Relaxed structures: Co8PdS8

In Co8PdS8, one Co atom in 16 was replaced by Ni, Zn or Sn. All runs used one cell of 34 atoms, in which the atoms and the lattice relaxed.

Co8PdS8 (I4/mmm), relaxed in r2SCAN:
{"group": "I4/mmm", "cell": {"a": 7.001, "c": 9.901}, "sites": [["Co", "16n", 0, 0.2534, 0.3733], ["Pd", "2a", 0, 0, 0], ["S", "4d", 0, 0.5, 0.25], ["S", "4e", 0, 0, 0.2493], ["S", "8h", 0.2493, 0.2493, 0]]}

Co8PdS8 (I4/mmm), relaxed in PBEsol:
{"group": "I4/mmm", "cell": {"a": 6.948, "c": 9.827}, "sites": [["Co", "16n", 0, 0.2535, 0.3732], ["Pd", "2a", 0, 0, 0], ["S", "4d", 0, 0.5, 0.25], ["S", "4e", 0, 0, 0.2479], ["S", "8h", 0.2479, 0.2479, 0]]}

Co8PdS8 (started in I4/mmm), relaxed in HSE06:
{"group": "Fm-3m", "cell": {"a": 9.811}, "sites": [["Co", "32f", 0.1258, 0.1258, 0.3742], ["Pd", "4a", 0, 0, 0], ["S", "8c", 0.25, 0.25, 0.25], ["S", "24e", 0, 0, 0.2475]]}

Ni substituting for Co in Co8PdS8 (I4/mmm), 1 in 16, relaxed in r2SCAN:
34
Lattice="0 4.951 -4.951 0.0095 4.9607 4.9607 9.9185 0.0095 0.0095" pbc="T T T"
Co 6.226 3.705 -3.681
S 7.455 2.489 -2.462
S 4.963 4.957 -2.46
S 9.917 4.962 -2.465
Co 1.263 3.691 -1.26
Co 6.226 1.271 -1.246
Co 8.668 3.712 -1.239
Co 1.248 6.2 -1.244
Co 8.661 6.225 -1.241
Pd 0.004 0.004 0.004
S 2.474 0.025 0.025
S 7.446 0.012 0.012
S 4.963 2.491 0.005
S 9.917 2.486 0.011
S 2.491 4.951 0
Pd 4.97 4.965 0.014
S 7.443 4.967 0.016
S 4.998 7.431 0.04
S 9.922 7.451 0.015
Co 1.248 3.707 1.249
Co 3.712 1.258 1.258
Co 6.211 1.263 1.263
Co 8.661 3.71 1.274
Co 1.26 6.205 1.254
Co 8.671 6.222 1.271
Co 3.717 8.657 1.265
S 2.444 2.451 2.451
S 7.431 2.487 2.487
S 4.998 4.991 2.48
S 9.922 4.966 2.5
S 2.486 7.425 2.474
Ni 3.692 3.687 3.687
Co 6.219 3.716 3.716
Co 3.717 6.216 3.706

Ni substituting for Co in Co8PdS8 (I4/mmm), 1 in 16, relaxed in PBEsol:
34
Lattice="0 4.9139 -4.9139 0.0084 4.9218 4.9218 9.8417 0.0084 0.0084" pbc="T T T"
Co 6.178 3.676 -3.654
S 9.84 4.923 -2.463
S 7.396 2.469 -2.445
S 4.924 4.919 -2.429
Co 1.254 3.663 -1.251
Co 6.178 1.26 -1.238
Co 8.599 3.682 -1.232
Co 1.239 6.153 -1.236
Co 8.593 6.176 -1.234
Pd 0.004 0.004 0.004
S 2.438 0.024 0.024
S 7.402 0.011 0.011
S 4.924 2.485 0.005
S 9.84 2.451 0.009
S 2.485 4.913 -0.001
Pd 4.929 4.926 0.012
S 7.369 4.928 0.014
S 4.957 7.357 0.037
S 9.844 7.406 0.013
Co 3.682 1.249 1.249
Co 1.239 3.678 1.239
Co 1.251 6.16 1.246
Co 6.166 1.254 1.254
Co 8.593 3.68 1.262
Co 8.602 6.173 1.259
Co 3.687 8.591 1.252
S 2.425 2.433 2.433
S 4.957 4.951 2.443
S 7.374 2.468 2.468
S 9.844 4.927 2.492
S 2.468 7.368 2.454
Ni 3.664 3.659 3.659
Co 6.169 3.686 3.686
Co 3.687 6.166 3.677

Ni substituting for Co in Co8PdS8 (I4/mmm), 1 in 16, relaxed in HSE06:
34
Lattice="0 4.9055 -4.9055 0.0231 4.9225 4.9225 9.8329 0.0231 0.0231" pbc="T T T"
Co 3.691 3.68 -3.653
Co 6.168 3.697 -3.643
S 4.921 4.914 -2.39
S 9.83 4.93 -2.435
Co 3.691 1.253 -1.226
Co 6.168 1.263 -1.209
Co 1.256 3.667 -1.238
Co 8.602 3.692 -1.214
Co 1.222 6.127 -1.21
Co 8.596 6.187 -1.209
Pd 0.014 0.017 0.017
S 2.455 0.036 0.036
S 7.412 0.018 0.018
S 4.921 2.515 0.008
S 9.83 2.471 0.025
S 2.517 4.908 0.003
Pd 4.95 4.944 0.038
S 7.383 4.934 0.029
S 9.84 7.434 0.034
S 4.977 7.378 0.062
Co 3.7 1.244 1.244
Co 6.129 1.238 1.238
Co 1.222 3.696 1.221
Co 1.242 6.132 1.226
Co 8.596 3.697 1.281
Co 8.624 6.168 1.263
S 2.4 2.419 2.419
S 2.464 7.347 2.442
S 7.348 2.456 2.456
S 9.84 4.94 2.528
S 4.977 4.967 2.473
S 7.412 7.39 2.485
Ni 3.664 3.656 3.656
Co 6.178 3.706 3.706

Zn substituting for Co in Co8PdS8 (I4/mmm), 1 in 16, relaxed in r2SCAN:
34
Lattice="0 4.9693 -4.9693 0.0327 4.9963 4.9963 9.9653 0.0326 0.0326" pbc="T T T"
Co 6.284 3.753 -3.656
S 4.996 4.988 -2.454
S 7.518 2.533 -2.436
S 9.954 5.004 -2.431
Co 1.276 3.696 -1.274
Co 6.284 1.313 -1.217
Co 8.712 3.761 -1.208
Co 1.226 6.201 -1.217
Co 8.698 6.285 -1.208
S 7.486 0.039 0.039
S 4.996 2.515 0.019
S 9.954 2.538 0.034
S 2.503 4.971 0.002
Pd 5.025 5.006 0.037
S 2.465 0.085 0.085
Pd 9.963 0.053 0.053
S 7.497 5.021 0.051
S 5.125 7.459 0.137
S 9.972 7.509 0.051
Co 1.226 3.753 1.231
Co 3.775 1.262 1.262
Co 6.25 1.292 1.292
Co 8.698 3.761 1.315
Co 1.276 6.237 1.268
Co 8.726 6.281 1.311
Co 3.766 8.703 1.302
S 2.368 2.389 2.389
S 7.472 2.522 2.522
S 9.972 5.021 2.54
S 5.125 5.106 2.49
S 2.515 7.457 2.487
Zn 3.678 3.643 3.643
Co 3.766 6.271 3.734
Co 6.283 3.767 3.767

Zn substituting for Co in Co8PdS8 (I4/mmm), 1 in 16, relaxed in PBEsol:
34
Lattice="0 4.9298 -4.9298 0.032 4.956 4.956 9.884 0.032 0.032" pbc="T T T"
Co 6.232 3.72 -3.628
S 7.459 2.513 -2.416
S 4.956 4.949 -2.422
S 9.873 4.964 -2.429
Co 1.268 3.665 -1.265
Co 6.232 1.302 -1.21
Co 8.643 3.732 -1.197
Co 1.217 6.152 -1.209
Co 8.625 6.235 -1.2
Pd 0 0.019 0.019
S 7.439 0.038 0.038
S 4.956 2.508 0.019
S 9.873 2.501 0.034
S 2.496 4.932 0.002
Pd 4.979 4.964 0.034
S 7.419 4.98 0.05
S 2.427 0.086 0.086
S 5.083 7.38 0.136
S 9.891 7.463 0.05
Co 1.217 3.721 1.222
Co 3.741 1.253 1.253
Co 6.202 1.284 1.284
Co 8.625 3.729 1.305
Co 1.267 6.191 1.261
Co 8.653 6.229 1.3
Co 3.737 8.635 1.283
S 2.344 2.368 2.368
S 7.408 2.506 2.506
S 9.891 4.98 2.533
S 5.083 5.066 2.45
S 2.502 7.397 2.468
Zn 3.651 3.616 3.616
Co 6.221 3.74 3.74
Co 3.737 6.213 3.706

Zn substituting for Co in Co8PdS8 (I4/mmm), 1 in 16, relaxed in HSE06:
34
Lattice="0 4.9313 -4.9313 0.0335 4.963 4.963 9.8949 0.0335 0.0335" pbc="T T T"
Co 6.24 3.734 -3.65
S 7.466 2.504 -2.428
S 4.957 4.933 -2.413
S 9.874 4.966 -2.4
Co 6.24 1.281 -1.197
Co 1.273 3.687 -1.244
Co 8.659 3.74 -1.192
Co 1.191 6.146 -1.169
Co 8.64 6.261 -1.19
S 7.474 0.034 0.034
S 4.957 2.518 0.002
S 9.874 2.531 0.035
S 2.534 4.927 -0.004
Pd 5.016 4.961 0.029
S 7.472 4.975 0.044
S 2.414 0.119 0.119
Pd 9.888 0.078 0.078
S 9.893 7.504 0.065
S 5.124 7.369 0.161
Co 6.166 1.246 1.246
Co 1.191 3.762 1.215
Co 1.26 6.175 1.244
Co 3.775 8.658 1.242
Co 3.748 1.254 1.254
Co 8.64 3.741 1.33
Co 8.697 6.223 1.292
S 2.312 2.369 2.369
S 5.124 5.093 2.438
S 7.363 2.494 2.494
S 2.518 7.395 2.464
S 9.893 4.997 2.572
Zn 3.633 3.615 3.615
Co 3.775 6.174 3.726
Co 6.185 3.757 3.757

Sn substituting for Co in Co8PdS8 (I4/mmm), 1 in 16, relaxed in r2SCAN:
34
Lattice="0 4.9899 -4.9899 0.1368 4.9986 4.9986 10.1383 0.1343 0.1343" pbc="T T T"
Co 6.44 3.894 -3.554
Co 3.847 3.782 -3.49
S 10.098 5.071 -2.352
S 7.647 2.648 -2.341
S 5.143 5.115 -2.345
Co 1.291 3.684 -1.306
Co 3.847 1.5 -1.208
Co 1.205 6.151 -1.215
Co 6.44 1.436 -1.096
Co 8.854 3.868 -1.122
Co 8.879 6.403 -1.118
S 2.561 4.986 -0.004
S 7.63 0.147 0.147
S 5.143 2.645 0.125
S 10.098 2.638 0.081
S 10.202 7.629 0.14
Pd 5.253 5.143 0.153
S 7.698 5.154 0.165
S 5.361 7.594 0.299
Co 1.205 3.774 1.161
Co 3.929 1.347 1.347
Co 1.346 6.255 1.265
Co 6.404 1.403 1.403
Co 8.879 3.872 1.413
Co 8.967 6.399 1.409
S 2.051 2.118 2.118
S 2.633 7.455 2.466
S 7.658 2.617 2.617
S 10.202 5.13 2.639
S 5.361 5.289 2.604
Sn 3.862 3.287 3.287
Co 6.535 3.891 3.891
Pd 0.142 4.998 4.998
S 2.867 5.014 5.014

Sn substituting for Co in Co8PdS8 (I4/mmm), 1 in 16, relaxed in PBEsol:
34
Lattice="0 4.947 -4.947 0.1067 4.9807 4.9807 9.9574 0.1058 0.1058" pbc="T T T"
Co 3.783 3.752 -3.494
Co 6.324 3.845 -3.547
S 7.515 2.599 -2.348
S 9.913 5.017 -2.337
S 5.059 5.063 -2.313
Co 1.287 3.673 -1.274
Co 3.783 1.453 -1.195
Co 1.221 6.14 -1.181
Co 6.324 1.4 -1.102
Co 8.673 3.831 -1.116
Co 8.718 6.351 -1.109
Pd 0.032 0.014 0.014
S 2.559 4.968 0.021
S 7.529 0.129 0.129
S 5.059 2.633 0.116
S 9.913 2.61 0.07
S 10.028 7.582 0.134
Pd 5.117 5.104 0.158
S 7.522 5.116 0.169
S 5.209 7.534 0.276
Co 1.221 3.766 1.193
Co 3.867 1.3 1.3
Co 1.327 6.227 1.28
Co 6.31 1.384 1.384
Co 8.718 3.838 1.404
Co 8.8 6.345 1.398
S 1.92 1.931 1.931
S 2.577 7.425 2.478
S 7.502 2.612 2.612
S 10.028 5.081 2.635
S 5.209 5.223 2.587
Sn 3.591 3.216 3.216
Co 6.372 3.869 3.869
S 2.749 4.983 4.983
